Tetragonal Fe3Pd4Ni from first principles

The starting structure is a calculated one from the Alexandria database (agm006036180).

Method
We optimised the atoms and lattice with plane-wave PBEsol in VASP, keeping the symmetry. We then ran the hybrid HSE06 (our DFT code) on the result.

Computing times, on virtual CPUs of a shared AMD EPYC server
Method | k-points | One run
PBEsol (VASP) | 11×11×11 | not given
mBEEF (VASP) | 11×11×11 | not given
r2SCAN (our DFT code) | 11×11×11 | 91 s on 2 CPUs
HSE06 (our DFT code) | 10×10×10 | 1.9 min on 16 CPUs
HSE12 (our DFT code) | 10×10×10 | 2.2 min on 16 CPUs
PBEsol+DMFT (w2dynamics) | 10×10×10 | not given
One run is the wall time to compute the 8-atom cell from scratch, at fixed geometry with those k-points, plus any analysis of its bands, orbitals and charges, which differs between methods. DMFT's k-points and times are for primitive cells, which can have fewer atoms, and one run covers its bands and all the iterations of its loop.

The anisotropy is the energy with the spins across an axis, as a mean over such directions, less that with them along it. Here that axis is the crystal's main axis of symmetry. It is the spin-orbit part alone, with no dipolar or shape energy, for a perfectly ordered crystal at 0 K, from the magnetic force theorem on a finer k-mesh than the one listed (in the first method, 17×17×17). In tests on 17 metals, PBEsol gave the measured sign for 16, but came within a factor of two for only 10. HSE06 tends to make a metal's bands too wide and its moments too large, so a GGA is often nearer to measurement. Bulk Fe3Pd4Ni was computed with parallel spins. At its relaxed geometry under PBEsol, the lower of two antiparallel starts ends within 15 meV per magnetic atom, so the true order is left open.

Structure
The crystal is tetragonal (I4/mmm). Its primitive cell in JSON:
{"lattice_angstrom": [[0.0, -3.7716, 0.0], [-3.7716, 0.0, 0.0], [1.8858, -1.8858, -7.339]], "species": ["Fe", "Fe", "Fe", "Ni", "Pd", "Pd", "Pd", "Pd"], "fractional": [[0.0, 0.0, 0.0], [0.2506, 0.7494, 0.4987], [0.7494, 0.2506, 0.5013], [0.5, 0.5, 0.0], [0.6243, 0.8757, 0.7514], [0.3757, 0.1243, 0.2486], [0.1243, 0.3757, 0.7514], [0.8757, 0.6243, 0.2486]]}

Properties
Formation energy (eV/atom): PBEsol gives −0.040
Spin moment per atom (μB): PBEsol gives 1.37, HSE06 gives 1.51
Volume per atom (Å³): PBEsol gives 13.05
Magnetocrystalline anisotropy (positive for an easy axis), in meV/atom: PBEsol gives −0.014

It has no band gap in PBEsol, and the states at the Fermi level are mainly Fe d and Pd d. It has none in HSE06 or HSE12 either. rVV10 in our DFT code disagrees on the volume per atom, giving 13.97 Å³. Dynamical mean-field theory (PBEsol+DMFT in w2dynamics; U = 6.6 eV and J = 0.82 eV on Fe d; U = 8.5 eV and J = 0.93 eV on Ni d; U = 5.1 eV and J = 0.7 eV on Pd d) describes the paramagnet at 600 K. Such results depend on U and J. The paramagnet is a bad metal, in which d electrons of Fe scatter too strongly to form quasiparticles, so it has no mass enhancement. It has unscreened d moments of up to 2.8 μB.

Stability
At 0 K, the machine-learned potential MACE-MPA-0 finds no imaginary vibration in a supercell of 32 atoms.